Relaxed structures: SrLaGa2

One point defect at a time was put into SrLaGa2: Ga-on-La antisite; Ga interstitial; Sr interstitial. The perfect cell has 32 atoms. Its lattice was held, and the atoms relaxed.

A neutral Ga-on-La antisite in SrLaGa2 (P-1), 32-atom cell, relaxed in r2SCAN:
32
Lattice="-3.1894 -4.3652 8.5742 3.1634 4.3652 8.5308 -6.3528 8.7303 0.0433" pbc="T T T"
Ga -4.609 5.438 1.731
Ga -3.146 3.298 2.225
Sr 0.02 3.299 3.603
Sr -6.3 7.646 3.748
Sr -3.234 1.161 4.962
Sr -3.242 5.364 4.972
Ga -0.016 1.149 6.24
Ga -0.019 5.399 6.253
Ga -6.459 5.489 6.313
Ga -5.197 3.271 6.723
Ga 1.426 3.279 6.803
Ga -4.918 7.622 6.933
La -1.582 -1.085 7.961
La -1.577 7.626 7.984
La -8.017 3.269 8.071
Ga -0.83 3.298 8.335
La -4.731 1.236 9.08
La -4.739 5.305 9.081
La 1.534 5.43 9.156
La -4.829 9.863 9.18
Ga -1.521 1.171 10.296
Ga -1.519 5.376 10.311
Ga -7.815 5.479 10.299
Ga -6.392 3.262 10.825
Ga -6.346 7.621 10.785
Ga -0.015 3.284 10.908
Sr -3.179 7.616 12.139
Sr -3.207 3.257 12.304
Sr -0.095 1.091 13.403
Sr -6.455 5.47 13.446
Ga -3.301 5.416 14.854
Ga -1.754 3.286 15.451

A neutral Ga-on-La antisite in SrLaGa2 (P-1), 32-atom cell, relaxed in PBEsol:
32
Lattice="-3.0837 -4.3329 8.3325 3.1993 4.333 8.3429 -6.2832 8.6661 -0.0103" pbc="T T T"
Ga -4.507 5.405 1.62
Ga -3.025 3.281 2.059
Sr 0.057 3.28 3.482
Sr -6.21 7.598 3.628
Sr -3.158 1.156 4.819
Sr -3.158 5.319 4.824
Ga -0.03 1.155 6.147
Ga -6.374 5.442 6.148
Ga -0.019 5.36 6.147
Ga -5.11 3.242 6.506
Ga 1.445 3.259 6.607
Ga -4.841 7.565 6.819
La -1.58 -1.089 7.742
La -7.938 3.243 7.786
La -1.572 7.573 7.766
Ga -0.853 3.283 8.094
La -4.528 1.268 8.8
La -4.524 5.213 8.797
La 1.662 5.339 8.947
La -4.626 9.853 8.913
Ga -7.597 5.428 9.946
Ga -1.379 1.161 9.985
Ga -1.385 5.344 10.018
Ga -6.108 7.556 10.358
Ga -6.217 3.238 10.493
Ga 0.089 3.262 10.656
Sr -3.057 7.556 11.776
Sr -3.078 3.229 11.975
Sr 0.027 1.074 13.079
Sr -6.263 5.434 13.069
Ga -3.183 5.374 14.498
Ga -1.643 3.258 15.139

A neutral Ga interstitial in SrLaGa2 (P-1), 32-atom cell, relaxed in r2SCAN:
33
Lattice="-3.1894 -4.3652 8.5742 3.1634 4.3652 8.5308 -6.3528 8.7303 0.0433" pbc="T T T"
Ga -4.699 5.517 1.706
Ga -3.454 3.216 2.316
Sr -0.015 3.317 3.736
Sr -6.252 7.703 3.682
Sr -3.249 1.118 4.851
Sr -3.253 5.509 4.86
Ga 0.05 1.137 6.211
Ga 0.064 5.504 6.28
Ga -6.274 5.539 6.36
Ga -4.858 7.796 6.745
Ga 1.537 3.339 6.803
Ga -4.755 3.343 6.918
La -1.501 3.318 7.772
La -1.587 -1.002 7.902
La -1.576 7.673 7.885
La -7.853 3.359 8.004
La -4.944 0.728 9.205
La 1.463 5.449 9.153
La -4.935 5.984 9.172
La -4.889 9.938 9.169
Ga -3.9 3.359 9.578
Ga -1.678 1.271 10.227
Ga -1.685 5.397 10.239
Ga -7.867 5.527 10.28
Ga -0.175 3.332 10.797
Ga -6.316 3.349 10.879
Ga -6.627 7.824 10.901
Sr -3.159 7.727 12.379
Sr -3.171 3.351 12.482
Sr -0.059 1.162 13.368
Sr -6.423 5.575 13.424
Ga -3.108 5.548 14.955
Ga -1.654 3.238 15.339

A neutral Ga interstitial in SrLaGa2 (P-1), 32-atom cell, relaxed in PBEsol:
33
Lattice="-3.0837 -4.3329 8.3325 3.1993 4.333 8.3429 -6.2832 8.6661 -0.0103" pbc="T T T"
Ga -4.622 5.456 1.57
Ga -3.375 3.177 2.208
Sr -6.167 7.642 3.495
Sr -0.003 3.297 3.621
Sr -3.164 1.109 4.718
Sr -3.172 5.451 4.71
Ga 0.094 1.124 6.048
Ga -6.192 5.512 6.161
Ga 0.117 5.455 6.153
Ga -4.765 7.738 6.5
Ga 1.584 3.311 6.642
Ga -4.667 3.321 6.75
La -1.432 3.281 7.542
La -1.561 -0.971 7.697
La -7.751 3.35 7.737
La -1.564 7.572 7.664
La -4.759 5.964 8.891
La -4.723 9.85 8.9
La -4.758 0.734 8.956
La 1.57 5.41 8.954
Ga -3.741 3.357 9.343
Ga -1.591 5.354 9.948
Ga -7.676 5.506 9.94
Ga -1.585 1.259 9.953
Ga -6.149 3.325 10.528
Ga -0.083 3.306 10.504
Ga -6.438 7.781 10.577
Sr -3.044 7.66 12.028
Sr -3.048 3.323 12.19
Sr 0.092 1.168 13.043
Sr -6.206 5.538 13.03
Ga -2.997 5.498 14.613
Ga -1.521 3.217 14.963

A neutral Sr interstitial in SrLaGa2 (P-1), 32-atom cell, relaxed in r2SCAN:
33
Lattice="-3.1894 -4.3652 8.5742 3.1634 4.3652 8.5308 -6.3528 8.7303 0.0433" pbc="T T T"
Ga -4.553 5.533 1.683
Ga -3.136 3.331 2.257
Sr 0.037 3.236 3.682
Sr -6.298 7.699 3.665
Sr -3.284 1.079 4.84
Sr -3.158 5.563 4.91
Sr -3.557 9.852 5.303
Ga -6.44 5.516 6.234
Ga -0.178 1.12 6.331
Ga 0.006 5.407 6.367
Ga -4.944 3.228 6.723
Ga -5.079 7.678 6.838
Ga 1.35 3.299 6.97
La -1.63 -1.131 8.014
La -7.88 3.308 8.005
La -1.647 3.263 8.03
La -1.529 7.663 7.979
La -4.76 5.442 8.757
La -4.781 1.119 9.09
La 1.498 5.471 9.203
La -4.811 9.781 9.173
Ga -1.42 1.012 10.269
Ga -1.554 5.473 10.316
Ga -7.648 5.448 10.428
Ga -0.005 3.25 10.777
Ga -6.302 3.246 10.887
Ga -6.322 7.64 10.897
Sr -4.492 5.442 11.783
Sr -2.905 8.042 12.235
Sr -2.924 2.848 12.331
Sr 0.001 0.989 13.448
Ga -3.232 5.421 14.75
Ga -1.717 3.239 15.41

A neutral Sr interstitial in SrLaGa2 (P-1), 32-atom cell, relaxed in PBEsol:
33
Lattice="-3.0837 -4.3329 8.3325 3.1993 4.333 8.3429 -6.2832 8.6661 -0.0103" pbc="T T T"
Ga -4.448 5.497 1.573
Ga -3.048 3.324 2.139
Sr -6.223 7.636 3.513
Sr 0.044 3.216 3.594
Sr -3.19 1.062 4.692
Sr -3.064 5.559 4.767
Sr -3.52 9.79 5.178
Ga -6.335 5.459 6.053
Ga 0.032 5.375 6.246
Ga -0.193 1.109 6.277
Ga -4.848 3.214 6.508
Ga -5.018 7.612 6.659
Ga 1.345 3.273 6.916
La -7.79 3.282 7.726
La -1.633 -1.19 7.79
La -1.658 3.286 7.814
La -1.504 7.628 7.752
La -4.59 5.392 8.526
La -4.577 1.129 8.801
La -4.592 9.667 8.924
La 1.641 5.468 9.006
Ga -1.277 1 9.901
Ga -1.425 5.452 10.029
Ga -7.471 5.395 10.098
Ga 0.138 3.224 10.429
Ga -6.102 3.231 10.513
Ga -6.139 7.564 10.515
Sr -4.319 5.402 11.485
Sr -2.772 7.991 11.883
Sr -2.773 2.813 11.951
Sr 0.12 0.948 13.119
Ga -3.088 5.386 14.371
Ga -1.593 3.212 15.015
